Relaxed structures: MgMoN2

In MgMoN2, a fraction x of the Mo atoms was replaced by W. Every composition used one cell of 16 atoms with 4 of these sites, and the atoms and the lattice relaxed.

Mg4Mo3WN8 (Imm2), relaxed in PBEsol (VASP):
{"group": "Imm2", "cell": {"a": 2.901, "b": 21.033, "c": 5.025}, "sites": [["Mg", "4d", 0, 0.1255, 0.9997], ["Mg", "4d", 0, 0.3751, 0.0003], ["Mo", "2a", 0, 0, 0.668], ["Mo", "4d", 0, 0.25, 0.3334], ["N", "4d", 0, 0.0612, 0.3316], ["N", "4d", 0, 0.189, 0.6665], ["N", "4d", 0, 0.3109, 0.6669], ["N", "4d", 0, 0.4387, 0.335], ["W", "2b", 0, 0.5, 0.6652]]}

Mg2MoWN4 (C2/m), relaxed in PBEsol (VASP):
{"group": "C2/m", "cell": {"a": 21.647, "b": 2.903, "c": 5.028, "beta": 103.43}, "sites": [["Mg", "2a", 0, 0, 0], ["Mg", "2d", 0, 0.5, 0.5], ["Mg", "4i", 0.2494, 0, 0.25], ["Mo", "4i", 0.125, 0.5, 0.293], ["N", "4i", 0.0638, 0.5, 0.8956], ["N", "4i", 0.0639, 0, 0.3987], ["N", "4i", 0.1861, 0.5, 0.0175], ["N", "4i", 0.1862, 0, 0.5214], ["W", "4i", 0.125, 0, 0.7902]]}

Mg4MoW3N8 (Imm2), relaxed in PBEsol (VASP):
{"group": "Imm2", "cell": {"a": 2.904, "b": 21.08, "c": 5.03}, "sites": [["Mg", "4d", 0, 0.1245, 0.9997], ["Mg", "4d", 0, 0.3749, 0.0003], ["Mo", "2b", 0, 0.5, 0.332], ["N", "4d", 0, 0.0611, 0.6649], ["N", "4d", 0, 0.1886, 0.3331], ["N", "4d", 0, 0.3114, 0.3335], ["N", "4d", 0, 0.4389, 0.6684], ["W", "2a", 0, 0, 0.3348], ["W", "4d", 0, 0.25, 0.6666]]}
